Relaxed structures: CdS2O7

In CdS2O7, every Cd atom was replaced by Ca, Cu or Zn. Each began in the structure of CdS2O7, and the atoms and the lattice relaxed within its symmetry.

CuS2O7 (P-1), held on the lattice of CdS2O7, spin-polarized, relaxed in PBEsol (VASP):
{"group": "P-1", "cell": {"a": 5.185, "b": 7.135, "c": 8.839, "alpha": 91.5, "beta": 95.05, "gamma": 105.44}, "sites": [["Cu", "1a", 0, 0, 0], ["Cu", "1h", 0.5, 0.5, 0.5], ["O", "2i", 0.0159, 0.2091, 0.8396], ["O", "2i", 0.093, 0.5448, 0.3213], ["O", "2i", 0.2586, 0.2061, 0.1241], ["O", "2i", 0.2803, 0.3156, 0.6287], ["O", "2i", 0.3144, 0.8808, 0.8377], ["O", "2i", 0.327, 0.5352, 0.8581], ["O", "2i", 0.4711, 0.7191, 0.6316], ["S", "2i", 0.1092, 0.3669, 0.7399], ["S", "2i", 0.4681, 0.7506, 0.797]]}
